Relaxed structures: WNbP2Br2

Biaxial strain was applied to WNbP2Br2 in the (0001) plane. Positive strain is tensile. Indices refer to the conventional cell of the ordered crystal (P-6m2). The atoms and the rest of the lattice relaxed, so that the only stress is the imposed one.

WNbP2Br2 (P-6m2), -1.6% biaxial strain in the (0001) plane, relaxed in rev-vdW-DF2 (VASP):
{"group": "P-6m2", "cell": {"a": 3.216, "c": 12.676}, "sites": [["Br", "2h", "1/3", "2/3", 0.3507], ["Nb", "1f", "2/3", "1/3", 0.5], ["P", "2i", "2/3", "1/3", 0.1276], ["W", "1c", "1/3", "2/3", 0]]}

WNbP2Br2 (P-6m2), -0.8% biaxial strain in the (0001) plane, relaxed in rev-vdW-DF2 (VASP):
{"group": "P-6m2", "cell": {"a": 3.242, "c": 12.605}, "sites": [["Br", "2h", "1/3", "2/3", 0.3506], ["Nb", "1f", "2/3", "1/3", 0.5], ["P", "2i", "2/3", "1/3", 0.1269], ["W", "1c", "1/3", "2/3", 0]]}

WNbP2Br2 (P-6m2), +0.8% biaxial strain in the (0001) plane, relaxed in rev-vdW-DF2 (VASP):
{"group": "P-6m2", "cell": {"a": 3.295, "c": 12.471}, "sites": [["Br", "2h", "1/3", "2/3", 0.3503], ["Nb", "1f", "2/3", "1/3", 0.5], ["P", "2i", "2/3", "1/3", 0.1252], ["W", "1c", "1/3", "2/3", 0]]}

WNbP2Br2 (P-6m2), +1.6% biaxial strain in the (0001) plane, relaxed in rev-vdW-DF2 (VASP):
{"group": "P-6m2", "cell": {"a": 3.321, "c": 12.406}, "sites": [["Br", "2h", "1/3", "2/3", 0.3501], ["Nb", "1f", "2/3", "1/3", 0.5], ["P", "2i", "2/3", "1/3", 0.124], ["W", "1c", "1/3", "2/3", 0]]}

WNbP2Br2 (P-6m2), +1.6% biaxial strain in the (0001) plane, other dimensions held, relaxed in rev-vdW-DF2 (VASP):
{"group": "P-6m2", "cell": {"a": 3.321, "c": 12.538}, "sites": [["Br", "2h", "1/3", "2/3", 0.3513], ["Nb", "1f", "2/3", "1/3", 0.5], ["P", "2i", "2/3", "1/3", 0.1231], ["W", "1c", "1/3", "2/3", 0]]}
